Relaxed structures from a DFT study of interstitial C in Ta3N5 (Cmcm)

They can include metastable forms and reference structures, such as a clean host or a free molecule. Learned potentials proposed many of the starting structures, and made any amorphous part.

A periodic cell (CN50Ta30), relaxed in HSE06:
81
Lattice="0 -10.2616 0 0 0 10.2984 -9.6807 -5.1308 0" pbc="T T T"
Ta -7.777 -11.64 0.607
Ta -3.871 -11.638 0.611
Ta -5.823 -6.525 0.594
Ta -1.956 -6.51 0.596
Ta -0.005 -1.378 0.599
N -5.829 -12.239 0.724
N -0.032 -7.12 0.721
N -1.945 -1.986 0.732
N -7.76 -7.111 0.751
N -3.892 -7.117 0.754
N -7.775 -9.784 1.185
N -3.888 -9.785 1.192
N -0.01 -9.784 1.197
N -5.795 -4.65 1.176
N -1.968 -4.655 1.199
Ta -5.847 -13.354 2.508
N -7.8 -12.581 2.518
N -1.945 -7.572 2.547
N -3.867 -2.368 2.533
N -0.029 -2.447 2.549
Ta -7.777 -8.271 2.569
Ta -3.904 -8.261 2.564
Ta -0.026 -8.252 2.553
N -5.833 -7.597 2.553
Ta -1.969 -3.121 2.551
C -6.543 -4.802 3.59
N -5.256 -4.692 3.832
N -7.748 -9.823 3.896
N -3.906 -9.814 3.904
N -0.049 -9.8 3.908
N -1.941 -4.665 3.913
N -5.838 -12.337 4.399
N -7.81 -7.221 4.386
N -3.869 -7.171 4.366
N -0.024 -7.146 4.379
N -1.961 -2 4.373
Ta -7.766 -11.66 4.498
Ta -3.895 -11.664 4.504
Ta -1.958 -6.52 4.507
Ta -0.021 -1.394 4.508
Ta -5.841 -6.56 4.566
Ta -7.779 -8.903 5.737
Ta -3.884 -8.904 5.732
Ta -0.027 -8.915 5.735
Ta -1.95 -3.779 5.74
N -7.762 -13.463 5.903
N -5.83 -8.273 5.878
N -1.955 -8.315 5.913
Ta -5.817 -3.684 5.935
N -3.868 -3.162 5.925
N -0.025 -3.184 5.919
N -7.778 -10.773 6.332
N -3.9 -10.756 6.339
N -5.879 -5.599 6.329
N -1.965 -5.63 6.341
N -0.009 -0.503 6.343
N -5.819 -12.966 7.692
Ta -7.803 -12.255 7.708
Ta -3.824 -12.252 7.715
N -7.754 -7.84 7.699
N -3.901 -7.825 7.7
N -0.022 -7.818 7.706
Ta -9.674 -7.146 7.708
Ta -5.821 -7.14 7.719
Ta -1.959 -7.148 7.705
N -1.939 -2.681 7.719
N -7.774 -10.739 9.037
N -3.866 -10.736 9.053
N -5.825 -5.616 9.055
N -1.961 -5.617 9.058
N -0.002 -0.486 9.061
N -7.757 -13.419 9.505
N -5.826 -8.281 9.515
N -1.956 -8.292 9.508
N -3.889 -3.155 9.505
N -0.013 -3.161 9.518
Ta -7.771 -8.901 9.663
Ta -3.888 -8.896 9.663
Ta -0.019 -8.895 9.664
Ta -5.824 -3.762 9.674
Ta -1.954 -3.766 9.667

A periodic cell (CN50Ta30, charge -1, net moment 1 μB), relaxed in HSE06:
81
Lattice="0 -10.2616 0 0 0 10.2984 -9.6807 -5.1308 0" pbc="T T T"
Ta -7.767 -11.647 0.613
Ta -3.883 -11.645 0.609
Ta -5.826 -6.522 0.594
Ta -1.958 -6.513 0.601
Ta -0.01 -1.377 0.596
N -5.831 -12.252 0.734
N -0.032 -7.12 0.718
N -1.949 -1.988 0.725
N -7.765 -7.11 0.752
N -3.895 -7.117 0.751
N -7.771 -9.785 1.19
N -3.889 -9.79 1.194
N -0.013 -9.787 1.198
N -5.819 -4.661 1.174
N -1.97 -4.658 1.196
N -7.805 -12.595 2.519
N -1.946 -7.573 2.54
Ta -5.841 -3.134 2.539
N -3.863 -2.374 2.531
N -0.032 -2.445 2.545
Ta -7.782 -8.261 2.565
Ta -3.899 -8.259 2.566
Ta -0.021 -8.253 2.555
N -5.831 -7.591 2.56
Ta -1.973 -3.123 2.553
C -6.537 -4.705 3.79
N -5.155 -4.681 3.846
N -7.778 -9.811 3.9
N -3.887 -9.81 3.902
N -0.051 -9.795 3.914
N -1.935 -4.661 3.912
N -5.835 -12.278 4.367
N -7.804 -7.194 4.375
N -3.858 -7.176 4.366
N -0.03 -7.133 4.37
N -1.954 -1.997 4.37
Ta -7.77 -11.658 4.504
Ta -3.895 -11.662 4.508
Ta -5.835 -6.532 4.536
Ta -1.96 -6.514 4.517
Ta -0.016 -1.388 4.512
Ta -7.777 -8.901 5.731
Ta -3.883 -8.901 5.731
Ta -0.017 -8.904 5.742
Ta -1.967 -3.771 5.74
Ta -5.839 -3.763 5.771
N -7.79 -13.409 5.92
N -5.829 -8.281 5.871
N -1.951 -8.305 5.912
N -0.027 -3.176 5.914
N -3.869 -3.142 5.915
N -7.758 -10.756 6.339
N -3.901 -10.753 6.342
N -1.974 -5.627 6.346
N -0.004 -0.497 6.345
N -5.819 -5.624 6.351
N -5.829 -12.989 7.676
Ta -7.764 -12.277 7.7
Ta -3.871 -12.282 7.697
N -7.758 -7.837 7.7
N -3.897 -7.842 7.702
N -0.027 -7.825 7.721
Ta -5.817 -7.152 7.702
Ta -1.953 -7.154 7.71
N -1.948 -2.693 7.716
Ta -0.002 -2.024 7.704
N -7.765 -10.741 9.044
N -3.892 -10.746 9.051
N -5.829 -5.626 9.054
N -1.959 -5.619 9.059
N -0.013 -0.487 9.059
N -7.762 -13.421 9.509
N -5.828 -8.291 9.517
N -1.962 -8.298 9.512
N -3.893 -3.162 9.506
N -0.015 -3.165 9.513
Ta -7.768 -8.909 9.659
Ta -3.898 -8.909 9.66
Ta -0.024 -8.892 9.659
Ta -5.832 -3.77 9.658
Ta -1.959 -3.763 9.66

A periodic cell (CN50Ta30, charge -2), relaxed in HSE06:
81
Lattice="0 -10.2616 0 0 0 10.2984 -9.6807 -5.1308 0" pbc="T T T"
Ta -7.73 -11.638 0.642
Ta -5.785 -6.509 0.634
Ta -1.919 -6.517 0.618
Ta -3.844 -11.653 0.666
Ta -9.668 -6.514 0.656
N -9.668 -12.238 0.786
N -5.799 -12.246 0.759
N -7.722 -7.114 0.762
N -3.857 -7.11 0.791
N -1.915 -1.996 0.781
N -9.67 -14.913 1.235
N -7.733 -9.784 1.236
N -3.86 -9.787 1.237
N -5.787 -4.655 1.234
N -1.964 -4.667 1.198
Ta -9.664 -13.385 2.605
N -7.72 -12.695 2.569
Ta -3.877 -8.251 2.607
Ta -7.753 -8.25 2.598
N -5.808 -7.57 2.577
N -1.921 -7.588 2.601
N -9.632 -7.495 2.566
Ta -1.907 -3.198 2.619
Ta -5.789 -3.118 2.591
N -3.894 -2.368 2.567
N -9.631 -14.933 3.938
N -3.889 -9.797 3.941
C -1.167 -4.659 3.925
N -2.669 -4.637 3.949
N -7.7 -9.785 3.955
N -5.821 -4.654 3.951
N -9.618 -12.314 4.407
N -5.808 -12.252 4.397
N -3.896 -7.161 4.397
N -7.722 -7.122 4.405
N -1.925 -1.956 4.392
Ta -1.904 -6.476 4.51
Ta -3.856 -11.655 4.553
Ta -7.733 -11.642 4.563
Ta -9.67 -6.519 4.559
Ta -5.784 -6.507 4.553
Ta -1.911 -3.803 5.715
Ta -9.657 -14.017 5.769
Ta -7.743 -8.886 5.778
Ta -3.863 -8.886 5.762
Ta -5.776 -3.759 5.777
N -5.794 -8.289 5.949
N -1.914 -8.278 5.898
N -7.715 -13.424 5.953
N -9.62 -8.243 5.971
N -3.89 -3.11 5.957
N -7.741 -10.748 6.388
N -3.845 -10.735 6.384
N -9.672 -5.609 6.383
N -5.764 -5.617 6.386
N -1.959 -5.63 6.401
N -9.664 -12.968 7.739
Ta -7.72 -12.28 7.747
Ta -3.833 -12.279 7.734
N -3.849 -7.837 7.739
Ta -9.66 -7.153 7.74
Ta -5.773 -7.15 7.74
Ta -1.914 -7.142 7.707
N -1.915 -2.702 7.735
N -5.797 -12.951 7.764
N -7.712 -7.821 7.764
N -7.725 -10.743 9.097
N -3.842 -10.742 9.094
N -9.659 -5.607 9.094
N -5.79 -5.612 9.097
N -1.898 -5.624 9.087
N -9.66 -8.29 9.549
N -3.855 -3.157 9.548
N -7.734 -13.423 9.555
N -5.78 -8.293 9.555
N -1.92 -8.29 9.556
Ta -9.675 -14.033 9.696
Ta -7.726 -8.887 9.697
Ta -3.852 -8.912 9.702
Ta -5.796 -3.754 9.696
Ta -1.924 -3.766 9.69

A periodic cell (CN50Ta30, charge +4), relaxed in DD-RSH-CAM:
81
Lattice="0 -10.2616 0 0 0 10.2984 -9.6807 -5.1308 0" pbc="T T T"
Ta -7.929 -11.745 0.523
Ta -3.735 -11.74 0.524
Ta -9.642 -6.512 0.621
Ta -5.833 -6.508 0.629
Ta -2.021 -6.513 0.624
N -7.745 -7.217 0.734
N -3.927 -7.214 0.732
N -0.098 -7.075 0.784
N -1.889 -1.943 0.787
N -5.834 -11.796 0.911
N -5.83 -4.553 1.132
C -5.835 -10.427 1.157
N -7.052 -9.842 1.209
N -4.604 -9.844 1.202
N -0.002 -9.781 1.191
N -1.986 -4.651 1.193
N -7.787 -12.722 2.533
N -3.886 -2.457 2.533
Ta -0.055 -8.285 2.591
Ta -7.738 -8.224 2.642
Ta -3.945 -8.222 2.642
N -9.668 -7.609 2.567
N -2.006 -7.618 2.564
N -5.837 -7.421 2.566
Ta -1.95 -3.151 2.593
Ta -5.843 -3.142 2.616
N -7.814 -9.777 3.889
N -3.851 -9.777 3.888
N -0.034 -9.79 3.933
N -1.948 -4.659 3.931
N -5.832 -4.609 3.926
N -5.837 -12.215 4.362
N -7.758 -7.113 4.358
N -3.912 -7.113 4.361
N -0.036 -7.12 4.363
N -1.957 -1.989 4.362
Ta -7.784 -11.649 4.49
Ta -3.887 -11.649 4.488
Ta -5.833 -6.461 4.528
Ta -1.949 -6.506 4.525
Ta -0.038 -1.378 4.523
Ta -7.775 -8.885 5.734
Ta -3.888 -8.885 5.735
Ta -0.022 -8.895 5.758
Ta -1.962 -3.765 5.76
Ta -5.83 -3.712 5.771
N -7.77 -13.377 5.91
N -5.83 -8.254 5.892
N -1.957 -8.283 5.913
N -0.021 -3.151 5.91
N -3.89 -3.117 5.907
N -7.741 -10.726 6.334
N -3.925 -10.727 6.332
N -5.838 -5.574 6.347
N -1.964 -5.619 6.355
N -0.028 -0.487 6.355
N -5.829 -12.888 7.719
Ta -7.765 -12.197 7.676
Ta -3.878 -12.198 7.679
N -7.77 -7.851 7.719
N -3.889 -7.852 7.717
N -0.002 -7.818 7.739
Ta -5.823 -7.124 7.656
Ta -1.909 -7.13 7.698
N -1.975 -2.689 7.734
Ta -0.061 -1.997 7.695
N -5.836 -5.587 9.023
N -7.94 -10.698 9.112
N -3.723 -10.698 9.106
N -9.662 -5.618 9.067
N -2.005 -5.618 9.069
Ta -7.757 -8.801 9.531
Ta -3.92 -8.803 9.533
N -1.962 -8.294 9.541
N -5.832 -8.168 9.465
N -0.024 -3.159 9.539
N -7.741 -13.337 9.614
Ta -5.835 -3.82 9.573
N -3.922 -3.073 9.611
Ta -0.059 -8.924 9.652
Ta -1.935 -3.793 9.658

A periodic cell (CN50Ta30, charge +3, net moment 1 μB), relaxed in DD-RSH-CAM:
81
Lattice="0 -10.2616 0 0 0 10.2984 -9.6807 -5.1308 0" pbc="T T T"
Ta -7.811 -11.638 0.589
Ta -3.848 -11.641 0.587
Ta -5.826 -6.687 0.556
Ta -1.96 -6.5 0.616
Ta -0.016 -1.372 0.62
N -5.834 -12.265 0.721
N -0.034 -7.12 0.743
N -1.951 -1.988 0.744
N -7.773 -7.125 0.781
N -3.889 -7.122 0.783
N -7.824 -9.8 1.189
N -3.845 -9.801 1.187
N -0.015 -9.781 1.212
N -1.974 -4.649 1.214
N -5.834 -4.661 1.399
Ta -5.842 -13.103 2.564
N -7.784 -12.614 2.565
Ta -7.817 -8.315 2.567
Ta -3.871 -8.318 2.564
Ta -0.05 -8.244 2.565
N -5.836 -7.821 2.568
N -1.942 -7.575 2.566
C -5.824 -5.217 2.577
Ta -1.956 -3.113 2.568
N -3.885 -2.365 2.568
N -0.048 -2.444 2.568
N -5.837 -4.657 3.753
N -7.821 -9.8 3.946
N -3.835 -9.799 3.946
N -0.008 -9.78 3.921
N -1.968 -4.651 3.925
N -3.89 -7.123 4.349
N -5.833 -12.263 4.41
N -7.777 -7.126 4.352
N -0.033 -7.124 4.388
N -1.953 -1.988 4.389
Ta -7.809 -11.638 4.548
Ta -3.852 -11.636 4.55
Ta -1.962 -6.503 4.521
Ta -0.019 -1.368 4.519
Ta -5.829 -6.684 4.573
Ta -0.03 -8.903 5.747
Ta -1.945 -3.77 5.749
Ta -7.804 -8.901 5.767
Ta -3.857 -8.904 5.769
N -7.761 -13.416 5.912
N -1.957 -8.292 5.921
N -5.826 -8.24 5.875
Ta -5.829 -3.699 5.885
N -3.891 -3.155 5.917
N -0.015 -3.159 5.92
N -5.828 -5.599 6.291
N -7.776 -10.743 6.376
N -3.891 -10.744 6.377
N -1.963 -5.614 6.353
N -0.017 -0.484 6.353
N -5.828 -13.062 7.716
Ta -7.839 -12.261 7.717
Ta -3.798 -12.264 7.719
N -7.732 -7.809 7.717
N -3.918 -7.811 7.715
N -0.029 -7.799 7.717
Ta -9.668 -7.118 7.72
Ta -5.817 -7.083 7.714
Ta -1.965 -7.122 7.716
N -1.937 -2.664 7.719
N -7.774 -10.743 9.054
N -3.879 -10.741 9.057
N -5.829 -5.597 9.143
N -1.958 -5.615 9.078
N -0.009 -0.482 9.081
N -7.763 -13.417 9.525
N -1.96 -8.291 9.516
Ta -5.832 -3.696 9.537
N -3.89 -3.157 9.521
N -0.017 -3.161 9.517
N -5.827 -8.241 9.557
Ta -7.808 -8.901 9.664
Ta -3.858 -8.9 9.661
Ta -0.033 -8.899 9.682
Ta -1.948 -3.772 9.683

A periodic cell (CN50Ta30, charge +2), relaxed in DD-RSH-CAM:
81
Lattice="0 -10.2616 0 0 0 10.2984 -9.6807 -5.1308 0" pbc="T T T"
Ta -7.812 -11.643 0.578
Ta -3.844 -11.645 0.577
Ta -1.965 -6.504 0.626
Ta -0.01 -1.371 0.629
N -5.832 -12.232 0.724
N -0.038 -7.124 0.733
Ta -5.827 -6.602 0.694
N -1.945 -1.993 0.735
N -7.765 -7.12 0.81
N -3.9 -7.115 0.816
N -7.874 -9.812 1.176
N -3.799 -9.813 1.174
N -0.018 -9.778 1.213
N -1.969 -4.648 1.213
N -5.84 -4.609 1.401
Ta -5.843 -13.069 2.564
N -7.791 -12.609 2.566
Ta -7.798 -8.356 2.566
Ta -3.897 -8.36 2.564
Ta -0.056 -8.24 2.567
N -5.839 -8.061 2.572
N -1.926 -7.562 2.567
C -5.828 -5.262 2.566
Ta -1.95 -3.109 2.567
N -3.878 -2.358 2.568
N -0.063 -2.428 2.567
N -5.84 -4.614 3.733
N -0.014 -9.78 3.923
N -1.962 -4.65 3.925
N -7.872 -9.813 3.96
N -3.787 -9.812 3.96
N -7.768 -7.122 4.324
N -3.9 -7.117 4.318
N -5.833 -12.235 4.409
N -0.038 -7.127 4.399
Ta -5.829 -6.606 4.439
N -1.948 -1.995 4.399
Ta -1.967 -6.506 4.513
Ta -0.012 -1.372 4.51
Ta -7.813 -11.643 4.559
Ta -3.848 -11.642 4.558
Ta -0.042 -8.901 5.75
Ta -1.933 -3.77 5.749
Ta -7.771 -8.893 5.762
Ta -3.89 -8.897 5.764
N -5.825 -8.227 5.849
N -7.763 -13.419 5.913
N -1.97 -8.285 5.921
Ta -5.828 -3.715 5.873
N -3.887 -3.159 5.916
N -0.002 -3.154 5.922
N -5.828 -5.603 6.26
N -7.749 -10.74 6.383
N -3.916 -10.741 6.383
N -1.964 -5.614 6.353
N -0.017 -0.483 6.353
N -5.827 -13.074 7.715
Ta -7.825 -12.263 7.717
Ta -3.81 -12.266 7.719
N -7.723 -7.809 7.717
N -3.924 -7.81 7.715
N -0.029 -7.796 7.719
Ta -9.663 -7.124 7.719
Ta -5.816 -7.079 7.714
Ta -1.969 -7.127 7.717
N -1.937 -2.66 7.719
N -7.747 -10.739 9.049
N -3.904 -10.738 9.05
N -1.957 -5.615 9.079
N -0.011 -0.482 9.08
N -5.827 -5.602 9.17
N -7.765 -13.419 9.525
N -1.972 -8.284 9.517
N -3.888 -3.16 9.521
N -0.003 -3.154 9.517
N -5.826 -8.225 9.584
Ta -5.831 -3.713 9.552
Ta -7.771 -8.892 9.669
Ta -3.893 -8.893 9.667
Ta -0.045 -8.899 9.681
Ta -1.936 -3.771 9.681

A periodic cell (CN50Ta30, charge +1, net moment 1 μB), relaxed in DD-RSH-CAM:
81
Lattice="0 -10.2616 0 0 0 10.2984 -9.6807 -5.1308 0" pbc="T T T"
Ta -7.816 -11.636 0.575
Ta -3.838 -11.64 0.574
Ta -1.966 -6.508 0.615
Ta -0.006 -1.376 0.62
N -5.832 -12.189 0.749
N -0.042 -7.12 0.734
N -1.94 -1.994 0.731
N -7.768 -7.125 0.8
N -3.893 -7.126 0.803
Ta -5.826 -6.583 0.763
N -7.888 -9.807 1.18
N -3.78 -9.81 1.18
N -0.022 -9.78 1.209
N -1.972 -4.651 1.208
N -5.83 -4.583 1.382
Ta -5.842 -13.063 2.563
N -7.803 -12.624 2.566
Ta -3.874 -8.35 2.565
Ta -7.807 -8.345 2.565
Ta -0.05 -8.246 2.565
N -5.833 -8.038 2.571
N -1.928 -7.566 2.566
C -5.818 -5.274 2.569
Ta -1.954 -3.117 2.567
N -3.863 -2.37 2.565
N -0.056 -2.428 2.566
N -5.834 -4.59 3.758
N -0.011 -9.78 3.925
N -1.97 -4.651 3.926
N -7.885 -9.809 3.957
N -3.772 -9.809 3.958
N -7.772 -7.13 4.336
N -3.893 -7.123 4.331
N -5.832 -12.19 4.382
N -0.043 -7.122 4.398
Ta -5.826 -6.589 4.381
N -1.94 -1.996 4.399
Ta -1.969 -6.509 4.524
Ta -0.006 -1.372 4.517
Ta -7.817 -11.638 4.561
Ta -3.842 -11.637 4.561
Ta -7.764 -8.888 5.763
Ta -3.902 -8.89 5.768
Ta -0.035 -8.897 5.755
N -5.828 -8.244 5.846
Ta -5.831 -3.752 5.812
Ta -1.945 -3.766 5.752
N -7.763 -13.415 5.903
N -1.968 -8.282 5.925
N -3.891 -3.155 5.907
N -0.008 -3.153 5.929
N -5.831 -5.618 6.259
N -7.739 -10.74 6.383
N -3.926 -10.74 6.381
N -1.964 -5.613 6.358
N -0.013 -0.482 6.356
N -5.83 -13.09 7.718
Ta -7.795 -12.274 7.716
Ta -3.843 -12.277 7.718
N -7.729 -7.818 7.719
N -3.926 -7.818 7.715
N -0.021 -7.8 7.717
Ta -9.675 -7.136 7.719
Ta -5.819 -7.081 7.717
Ta -1.962 -7.137 7.718
N -1.951 -2.666 7.718
N -7.733 -10.738 9.048
N -3.921 -10.74 9.048
N -1.961 -5.613 9.075
N -0.004 -0.48 9.076
N -5.828 -5.616 9.178
N -7.768 -13.415 9.534
N -1.971 -8.285 9.508
N -3.891 -3.154 9.528
N -0.007 -3.151 9.509
N -5.828 -8.242 9.589
Ta -5.837 -3.748 9.608
Ta -7.762 -8.886 9.667
Ta -3.906 -8.889 9.669
Ta -0.04 -8.896 9.676
Ta -1.947 -3.766 9.676

A periodic cell (CN50Ta30), relaxed in DD-RSH-CAM:
81
Lattice="0 -10.2616 0 0 0 10.2984 -9.6807 -5.1308 0" pbc="T T T"
Ta -7.777 -11.641 0.612
Ta -3.868 -11.637 0.613
Ta -5.823 -6.526 0.592
Ta -1.958 -6.509 0.598
Ta -0.004 -1.375 0.599
N -5.828 -12.24 0.728
N -0.034 -7.121 0.722
N -1.944 -1.986 0.732
N -7.761 -7.111 0.754
N -3.893 -7.119 0.755
N -7.777 -9.785 1.184
N -3.886 -9.785 1.193
N -0.011 -9.783 1.197
N -5.79 -4.652 1.17
N -1.968 -4.655 1.198
Ta -5.853 -13.356 2.505
N -7.803 -12.578 2.518
N -1.943 -7.574 2.547
N -3.869 -2.371 2.534
N -0.029 -2.448 2.546
Ta -7.777 -8.272 2.57
Ta -3.904 -8.263 2.567
Ta -0.026 -8.255 2.554
N -5.833 -7.601 2.554
Ta -1.969 -3.121 2.55
C -6.545 -4.818 3.573
N -5.266 -4.707 3.812
N -7.749 -9.825 3.897
N -3.903 -9.817 3.904
N -0.052 -9.802 3.91
N -1.942 -4.664 3.91
N -5.837 -12.341 4.396
N -7.81 -7.225 4.388
N -3.863 -7.177 4.367
N -0.025 -7.146 4.377
N -1.959 -2.003 4.373
Ta -7.768 -11.661 4.499
Ta -3.891 -11.664 4.506
Ta -1.958 -6.517 4.508
Ta -0.02 -1.395 4.507
Ta -5.835 -6.562 4.57
Ta -7.779 -8.901 5.736
Ta -3.883 -8.904 5.733
Ta -0.027 -8.913 5.734
Ta -1.949 -3.782 5.738
N -7.765 -13.458 5.903
N -5.828 -8.273 5.883
N -1.955 -8.312 5.916
Ta -5.819 -3.676 5.943
N -3.866 -3.162 5.924
N -0.026 -3.183 5.922
N -7.778 -10.771 6.332
N -3.897 -10.757 6.34
N -5.879 -5.594 6.326
N -1.966 -5.63 6.343
N -0.009 -0.502 6.341
N -5.82 -12.967 7.692
Ta -7.806 -12.252 7.709
Ta -3.821 -12.251 7.716
N -7.754 -7.836 7.7
N -3.9 -7.823 7.701
N -0.022 -7.814 7.705
Ta -9.671 -7.142 7.708
Ta -5.821 -7.138 7.721
Ta -1.959 -7.145 7.706
N -1.938 -2.677 7.718
N -7.776 -10.737 9.04
N -3.866 -10.736 9.053
N -5.826 -5.616 9.053
N -1.961 -5.614 9.06
N -0.004 -0.484 9.062
N -7.756 -13.415 9.506
N -5.825 -8.28 9.514
N -1.956 -8.291 9.507
N -3.889 -3.152 9.506
N -0.013 -3.159 9.516
Ta -7.772 -8.899 9.662
Ta -3.888 -8.896 9.664
Ta -0.018 -8.893 9.665
Ta -5.825 -3.765 9.675
Ta -1.956 -3.763 9.667

A periodic cell (CN50Ta30, charge -1, net moment 1 μB), relaxed in DD-RSH-CAM:
81
Lattice="0 -10.2616 0 0 0 10.2984 -9.6807 -5.1308 0" pbc="T T T"
Ta -7.766 -11.647 0.615
Ta -3.882 -11.646 0.61
Ta -5.825 -6.522 0.595
Ta -1.958 -6.513 0.602
Ta -0.009 -1.377 0.597
N -5.83 -12.251 0.734
N -0.032 -7.121 0.719
N -1.948 -1.989 0.726
N -7.764 -7.111 0.754
N -3.895 -7.118 0.753
N -7.772 -9.786 1.19
N -3.888 -9.791 1.194
N -0.013 -9.788 1.198
N -5.819 -4.661 1.174
N -1.97 -4.658 1.195
N -7.805 -12.596 2.519
N -1.946 -7.574 2.539
Ta -5.84 -3.132 2.537
N -3.862 -2.376 2.531
N -0.031 -2.447 2.544
Ta -7.782 -8.264 2.565
Ta -3.899 -8.261 2.566
Ta -0.022 -8.255 2.554
N -5.831 -7.594 2.56
Ta -1.973 -3.126 2.553
C -6.54 -4.707 3.788
N -5.16 -4.684 3.845
N -7.778 -9.813 3.9
N -3.886 -9.811 3.903
N -0.051 -9.796 3.914
N -1.936 -4.662 3.912
N -5.835 -12.279 4.366
N -7.804 -7.195 4.373
N -3.858 -7.177 4.364
N -0.03 -7.135 4.368
N -1.954 -1.999 4.369
Ta -7.77 -11.658 4.503
Ta -3.895 -11.663 4.507
Ta -5.835 -6.536 4.538
Ta -1.96 -6.515 4.516
Ta -0.016 -1.389 4.51
Ta -7.777 -8.9 5.732
Ta -3.882 -8.901 5.731
Ta -0.018 -8.904 5.742
Ta -1.967 -3.771 5.74
Ta -5.839 -3.761 5.776
N -7.79 -13.408 5.921
N -5.829 -8.282 5.874
N -1.951 -8.304 5.913
N -0.026 -3.175 5.916
N -3.869 -3.142 5.916
N -7.759 -10.756 6.338
N -3.901 -10.752 6.341
N -1.974 -5.626 6.346
N -0.004 -0.496 6.345
N -5.82 -5.623 6.351
N -5.829 -12.985 7.678
Ta -7.764 -12.274 7.7
Ta -3.87 -12.279 7.697
N -7.758 -7.835 7.701
N -3.896 -7.84 7.702
N -0.027 -7.823 7.721
Ta -1.952 -7.151 7.71
Ta -5.816 -7.149 7.703
N -1.948 -2.691 7.716
Ta -0.001 -2.022 7.703
N -7.766 -10.74 9.045
N -3.891 -10.745 9.051
N -5.829 -5.625 9.055
N -1.959 -5.618 9.06
N -0.013 -0.487 9.06
N -7.762 -13.42 9.507
N -5.828 -8.29 9.516
N -1.962 -8.297 9.511
N -3.893 -3.161 9.505
N -0.015 -3.164 9.512
Ta -7.768 -8.909 9.658
Ta -3.898 -8.908 9.659
Ta -0.025 -8.891 9.657
Ta -5.832 -3.769 9.657
Ta -1.96 -3.762 9.658

A periodic cell (CN50Ta30, charge -2), relaxed in DD-RSH-CAM:
81
Lattice="0 -10.2616 0 0 0 10.2984 -9.6807 -5.1308 0" pbc="T T T"
Ta -7.729 -11.638 0.643
Ta -5.785 -6.509 0.635
Ta -1.918 -6.517 0.619
Ta -3.844 -11.654 0.667
Ta -9.667 -6.514 0.657
N -9.668 -12.239 0.788
N -5.8 -12.247 0.76
N -7.722 -7.115 0.763
N -3.857 -7.111 0.793
N -1.915 -1.995 0.78
N -9.67 -14.915 1.235
N -7.734 -9.785 1.235
N -3.86 -9.788 1.236
N -5.787 -4.656 1.234
N -1.964 -4.667 1.198
Ta -9.664 -13.388 2.605
N -7.721 -12.697 2.568
Ta -7.753 -8.252 2.598
Ta -3.878 -8.254 2.608
N -5.808 -7.572 2.577
N -1.921 -7.591 2.601
N -9.632 -7.497 2.566
Ta -1.907 -3.197 2.617
Ta -5.79 -3.121 2.591
N -3.895 -2.369 2.567
N -9.631 -14.934 3.938
N -3.889 -9.798 3.942
C -1.163 -4.661 3.924
N -2.664 -4.639 3.95
N -7.7 -9.786 3.955
N -5.819 -4.655 3.951
N -9.617 -12.315 4.405
N -5.808 -12.254 4.395
N -3.897 -7.162 4.396
N -7.722 -7.123 4.403
N -1.926 -1.957 4.391
Ta -1.904 -6.48 4.512
Ta -3.856 -11.656 4.553
Ta -7.732 -11.642 4.562
Ta -9.67 -6.519 4.558
Ta -5.785 -6.507 4.552
Ta -1.912 -3.803 5.72
Ta -9.658 -14.017 5.77
Ta -7.743 -8.886 5.778
Ta -3.864 -8.886 5.763
Ta -5.777 -3.759 5.778
N -1.914 -8.279 5.902
N -7.716 -13.423 5.955
N -5.794 -8.288 5.951
N -9.62 -8.242 5.973
N -3.891 -3.11 5.959
N -7.741 -10.747 6.387
N -3.845 -10.734 6.383
N -9.672 -5.608 6.382
N -5.764 -5.616 6.385
N -1.958 -5.629 6.401
N -9.665 -12.967 7.739
Ta -7.72 -12.277 7.746
Ta -3.833 -12.277 7.734
N -3.849 -7.835 7.74
Ta -9.659 -7.15 7.74
Ta -5.772 -7.148 7.739
Ta -1.914 -7.139 7.708
N -1.915 -2.697 7.736
N -5.797 -12.949 7.764
N -7.712 -7.819 7.764
N -7.725 -10.743 9.097
N -3.843 -10.741 9.094
N -9.659 -5.606 9.094
N -5.79 -5.611 9.098
N -1.898 -5.623 9.088
N -9.66 -8.289 9.547
N -3.855 -3.156 9.546
N -7.734 -13.422 9.553
N -5.78 -8.292 9.554
N -1.921 -8.289 9.555
Ta -9.676 -14.033 9.695
Ta -7.727 -8.887 9.696
Ta -3.853 -8.912 9.701
Ta -5.797 -3.754 9.694
Ta -1.924 -3.766 9.689
